Relaxed structures: NbW2CN2

In NbW2CN2, one Nb atom in 4 was replaced by Ti, Hf or Ta. All runs used one cell of 24 atoms, in which the atoms and the lattice relaxed.

Ti substituting for Nb in NbW2CN2 (P3m1), 1 in 4, relaxed in PBE (VASP):
{"group": "P3m1", "cell": {"a": 5.841, "c": 8.588}, "sites": [["C", "1b", "1/3", "2/3", 0.6581], ["C", "3d", 0.3317, 0.1659, 0.658], ["N", "1b", "1/3", "2/3", 0.0099], ["N", "1b", "1/3", "2/3", 0.3312], ["N", "3d", 0.3309, 0.1655, 0.0103], ["N", "3d", 0.3334, 0.1667, 0.3314], ["Nb", "3d", 0, 0.5, 0.8324], ["Ti", "1a", 0, 0, 0.8311], ["W", "1a", 0, 0, 0.1661], ["W", "1a", 0, 0, 0.5017], ["W", "3d", 0.5005, 0.001, 0.5008], ["W", "3d", 0.5005, 0.0011, 0.1676]]}

Hf substituting for Nb in NbW2CN2 (P3m1), 1 in 4, relaxed in PBE (VASP):
{"group": "P3m1", "cell": {"a": 5.869, "c": 8.644}, "sites": [["C", "1b", "1/3", "2/3", 0.6572], ["C", "3d", 0.3355, 0.1678, 0.6541], ["Hf", "1a", 0, 0, 0.8325], ["N", "1b", "1/3", "2/3", 0.0104], ["N", "1b", "1/3", "2/3", 0.3306], ["N", "3d", 0.3334, 0.1667, 0.0141], ["N", "3d", 0.3345, 0.1673, 0.3317], ["Nb", "3d", 0.0011, 0.5006, 0.832], ["W", "1a", 0, 0, 0.1696], ["W", "1a", 0, 0, 0.4993], ["W", "3d", 0.5001, 0.0003, 0.1685], ["W", "3d", 0.5005, 0.001, 0.4998]]}

Ta substituting for Nb in NbW2CN2 (P3m1), 1 in 4, relaxed in PBE (VASP):
{"group": "P3m1", "cell": {"a": 5.851, "c": 8.626}, "sites": [["C", "1b", "1/3", "2/3", 0.6576], ["C", "3d", 0.3327, 0.1663, 0.658], ["N", "1b", "1/3", "2/3", 0.0104], ["N", "1b", "1/3", "2/3", 0.3321], ["N", "3d", 0.3316, 0.1658, 0.0094], ["N", "3d", 0.3336, 0.1668, 0.3319], ["Nb", "3d", 0.0006, 0.5003, 0.8323], ["Ta", "1a", 0, 0, 0.8315], ["W", "1a", 0, 0, 0.1683], ["W", "1a", 0, 0, 0.5001], ["W", "3d", 0, 0.5, 0.5005], ["W", "3d", 0.0004, 0.5002, 0.1678]]}
